Relaxed structures: MoNi7

Biaxial strain was applied to MoNi7 in the (001) plane. Positive strain is tensile. The atoms and the rest of the lattice relaxed, so that the only stress is the imposed one.

MoNi7 (Fm-3m), -1.5% biaxial strain in the (001) plane, spin-polarized, relaxed in r2SCAN (VASP):
{"group": "I4/mmm", "cell": {"a": 4.933, "c": 7.219}, "sites": [["Mo", "2a", 0, 0, 0], ["Ni", "2b", 0, 0, 0.5], ["Ni", "4c", 0, 0.5, 0], ["Ni", "8f", 0.25, 0.25, 0.25]]}

MoNi7 (Fm-3m), -1.5% biaxial strain in the (001) plane, spin-polarized, relaxed in PBEsol (Quantum ESPRESSO):
{"group": "I4/mmm", "cell": {"a": 4.911, "c": 7.181}, "sites": [["Mo", "2a", 0, 0, 0], ["Ni", "2b", 0, 0, 0.5], ["Ni", "4c", 0, 0.5, 0], ["Ni", "8f", 0.25, 0.25, 0.25]]}

MoNi7 (Fm-3m), -3% biaxial strain in the (001) plane, spin-polarized, relaxed in r2SCAN (VASP):
{"group": "I4/mmm", "cell": {"a": 4.857, "c": 7.351}, "sites": [["Mo", "2a", 0, 0, 0], ["Ni", "2b", 0, 0, 0.5], ["Ni", "4c", 0, 0.5, 0], ["Ni", "8f", 0.25, 0.25, 0.25]]}

MoNi7 (Fm-3m), -3% biaxial strain in the (001) plane, spin-polarized, relaxed in PBEsol (Quantum ESPRESSO):
{"group": "I4/mmm", "cell": {"a": 4.836, "c": 7.309}, "sites": [["Mo", "2a", 0, 0, 0], ["Ni", "2b", 0, 0, 0.5], ["Ni", "4c", 0, 0.5, 0], ["Ni", "8f", 0.25, 0.25, 0.25]]}

MoNi7 (Fm-3m), -4.5% biaxial strain in the (001) plane, spin-polarized, relaxed in r2SCAN (VASP):
{"group": "I4/mmm", "cell": {"a": 4.782, "c": 7.481}, "sites": [["Mo", "2a", 0, 0, 0], ["Ni", "2b", 0, 0, 0.5], ["Ni", "4c", 0, 0.5, 0], ["Ni", "8f", 0.25, 0.25, 0.25]]}

MoNi7 (Fm-3m), -4.5% biaxial strain in the (001) plane, spin-polarized, relaxed in PBEsol (Quantum ESPRESSO):
{"group": "I4/mmm", "cell": {"a": 4.761, "c": 7.438}, "sites": [["Mo", "2a", 0, 0, 0], ["Ni", "2b", 0, 0, 0.5], ["Ni", "4c", 0, 0.5, 0], ["Ni", "8f", 0.25, 0.25, 0.25]]}

MoNi7 (Fm-3m), -4.5% biaxial strain in the (001) plane, other dimensions held, spin-polarized, relaxed in r2SCAN (VASP):
{"group": "I4/mmm", "cell": {"a": 4.782, "c": 7.082}, "sites": [["Mo", "2a", 0, 0, 0], ["Ni", "2b", 0, 0, 0.5], ["Ni", "4c", 0, 0.5, 0], ["Ni", "8f", 0.25, 0.25, 0.25]]}

MoNi7 (Fm-3m), -4.5% biaxial strain in the (001) plane, other dimensions held, spin-polarized, relaxed in PBEsol (Quantum ESPRESSO):
{"group": "I4/mmm", "cell": {"a": 4.761, "c": 7.051}, "sites": [["Mo", "2a", 0, 0, 0], ["Ni", "2b", 0, 0, 0.5], ["Ni", "4c", 0, 0.5, 0], ["Ni", "8f", 0.25, 0.25, 0.25]]}
